Tetragonal Cr8InGa from first principles

This crystal was built from Cr4Ga (I4/m) by making a 2 + 2 superlattice of Ga and In (001) planes.

Method
We optimised the atoms and lattice with plane-wave r2SCAN in VASP, keeping the symmetry. For comparison we relaxed it with PBEsol (GPAW) and the machine-learned potential PET-OMat-S.

Computing times, on virtual CPUs of a shared Intel Xeon server
Method | k-points | One run
r2SCAN (VASP) | 4×3×3 | not given
PBEsol (GPAW) | 4×3×3 | 4 min on 4 CPUs
r2SCAN-L (VASP) | 4×3×3 | not given
HSE06 (VASP) | 6×6×6 | not given
PET-OMat-S | n/a | under 1 s on 1 CPU
One run is the wall time to compute the 20-atom cell from scratch, at fixed geometry with those k-points, plus any analysis of its bands, orbitals and charges, which differs between methods. HSE06 (VASP) takes its exact exchange from every second k-point along each axis.

The properties listed below are for a state with no moment on Cr. Optical values are for the mean permittivity over polarisations, from direct transitions, broadened by 0.1 eV or more, and lack excitons, local fields and phonons. They have a k-mesh of their own (6×4×4), which can leave them a few per cent off. Free electrons have Gaussian fillings of 0.2 eV here, and an assumed damping of 0.1 eV. In tests on known metals, the reflectance of orange or red light was typically 5 points off, but up to 30 in coloured ones such as copper and gold.

Properties
Formation energy (eV/atom): r2SCAN gives 0.361, PBEsol gives 0.133, PET-OMat-S gives 0.170
Volume per atom (Å³): r2SCAN gives 12.35, PBEsol gives 12.25, PET-OMat-S gives 12.66
Reflectance at 589 nm (%): r2SCAN gives 62.1, PBEsol gives 63.1
Refractive index at 589 nm: r2SCAN gives 4.94, PBEsol gives 4.67

It has no band gap in r2SCAN. It has none in HSE06 either.

Stability
At 0 K, PET-OMat-S finds no imaginary vibration at the zone centre. In r2SCAN it is unstable against its elements.

Structure
The crystal is tetragonal (P4/n). Its primitive cell in extended XYZ format, in Å:
20
Lattice="0 0 5.8179 6.5154 0 0 0 6.5154 0" pbc="T T T"
Cr 5.325 3.961 5.785
Cr 2.067 0.703 1.487
Cr 5.338 4 2.924
Cr 2.08 0.742 4.348
Cr 1.191 2.554 5.785
Cr 4.449 5.812 1.487
Cr 1.178 2.515 2.924
Cr 4.436 5.773 4.348
Cr 2.554 5.325 5.785
Cr 5.812 2.067 1.487
Cr 2.515 5.338 2.924
Cr 5.773 2.08 4.348
Cr 3.961 1.191 5.785
Cr 0.703 4.449 1.487
Cr 4 1.178 2.924
Cr 0.742 4.436 4.348
In 0 0 5.814
In 3.258 3.258 1.459
Ga 0 0 2.915
Ga 3.258 3.258 4.357